Relaxed structures: MgZrF6

In MgZrF6, one Zr atom in 4 was replaced by V, Nb or Hf. All runs used one cell of 32 atoms, in which the atoms and the lattice relaxed.

V substituting for Zr in MgZrF6 (Fm-3m), 1 in 4, spin-polarized, relaxed in HSE06 (VASP):
{"group": "Pm-3m", "cell": {"a": 7.917}, "sites": [["F", "6e", 0, 0, 0.2475], ["F", "6f", 0.2653, 0.5, 0.5], ["F", "12h", 0, 0.2533, 0.5], ["Mg", "1a", 0, 0, 0], ["Mg", "3c", 0, 0.5, 0.5], ["V", "1b", 0.5, 0.5, 0.5], ["Zr", "3d", 0, 0, 0.5]]}

Nb substituting for Zr in MgZrF6 (Fm-3m), 1 in 4, spin-polarized, relaxed in HSE06 (VASP):
{"group": "Pm-3m", "cell": {"a": 7.97}, "sites": [["F", "6e", 0, 0, 0.2482], ["F", "6f", 0.2517, 0.5, 0.5], ["F", "12h", 0, 0.2521, 0.5], ["Mg", "1a", 0, 0, 0], ["Mg", "3c", 0, 0.5, 0.5], ["Nb", "1b", 0.5, 0.5, 0.5], ["Zr", "3d", 0, 0, 0.5]]}

Hf substituting for Zr in MgZrF6 (Fm-3m), 1 in 4, relaxed in r2SCAN (our DFT code):
{"group": "Pm-3m", "cell": {"a": 7.973}, "sites": [["F", "6e", 0, 0, 0.2478], ["F", "6f", 0.249, 0.5, 0.5], ["F", "12h", 0, 0.2523, 0.5], ["Hf", "1b", 0.5, 0.5, 0.5], ["Mg", "1a", 0, 0, 0], ["Mg", "3c", 0, 0.5, 0.5], ["Zr", "3d", 0, 0, 0.5]]}

Hf substituting for Zr in MgZrF6 (Fm-3m), 1 in 4, relaxed in PBEsol (our DFT code):
{"group": "Pm-3m", "cell": {"a": 7.984}, "sites": [["F", "6e", 0, 0, 0.2487], ["F", "6f", 0.2496, 0.5, 0.5], ["F", "12h", 0, 0.2513, 0.5], ["Hf", "1b", 0.5, 0.5, 0.5], ["Mg", "1a", 0, 0, 0], ["Mg", "3c", 0, 0.5, 0.5], ["Zr", "3d", 0, 0, 0.5]]}

Hf substituting for Zr in MgZrF6 (Fm-3m), 1 in 4, relaxed in HSE06 (our DFT code):
{"group": "Pm-3m", "cell": {"a": 7.987}, "sites": [["F", "6e", 0, 0, 0.2488], ["F", "6f", 0.2493, 0.5, 0.5], ["F", "12h", 0, 0.2513, 0.5], ["Hf", "1b", 0.5, 0.5, 0.5], ["Mg", "1a", 0, 0, 0], ["Mg", "3c", 0, 0.5, 0.5], ["Zr", "3d", 0, 0, 0.5]]}
